Computed properties of NiAg2CuAl4 (P3m1)

NiAg2CuAl4 was built from IrAg2CuAl4 (P3m1; itself made from IrAl3 by substitution) by replacing Ir by Ni.

Structure relaxed by r2SCAN in the program VASP. Relaxed separately: the machine-learned potential PET-OMat-S.

Computing times, on virtual CPUs of a shared AMD EPYC server
Method | k-points | One run
r2SCAN (VASP) | 9×9×4 | not given
r2SCAN (GPAW) | 9×9×4 | 2.3 min on 8 CPUs
TPSS (VASP) | 9×9×4 | not given
r2SCAN-L (VASP) | 9×9×4 | not given
HSE06 (VASP) | 8×8×4 | not given
PET-OMat-S | n/a | under 1 s on 1 CPU
One run is the wall time to compute the 8-atom cell from scratch, at fixed geometry with those k-points, plus any analysis of its bands, orbitals and charges, which differs between methods. HSE06 (VASP) takes its exact exchange from every second k-point along each axis.

The properties listed below are for a state with no moment on Ni. The density of states is a broadened average over interpolated bands, and can be 20% or more from the value at the Fermi level itself.

Property | Method and value
Formation energy (eV/atom) | r2SCAN gives −0.181, PET-OMat-S gives −0.190
Volume per atom (Å³) | r2SCAN gives 14.96, PET-OMat-S gives 15.30
Bulk modulus (GPa) | PET-OMat-S gives 108
Density of states at E_F (states/eV per atom) | r2SCAN gives 0.19

It has no band gap in r2SCAN. It has none in HSE06 either. RPA@r2SCAN in the program VASP has no result, as it didn't converge within the allowed steps.

At 0 K, PET-OMat-S finds no imaginary vibration in a supercell of 32 atoms.

{"space_group": "P3m1 (No. 156)", "abc_angstrom": [4.198, 4.198, 7.844], "angles": [90, 90, 120], "sites": [["Al", "1a", 0, 0, 0.2345], ["Al", "1a", 0, 0, 0.7365], ["Al", "1c", 0.6667, 0.3333, 0.4347], ["Al", "1b", 0.3333, 0.6667, 0.9184], ["Cu", "1b", 0.3333, 0.6667, 0.2535], ["Ag", "1b", 0.3333, 0.6667, 0.582], ["Ag", "1c", 0.6667, 0.3333, 0.0855], ["Ni", "1c", 0.6667, 0.3333, 0.7548]]}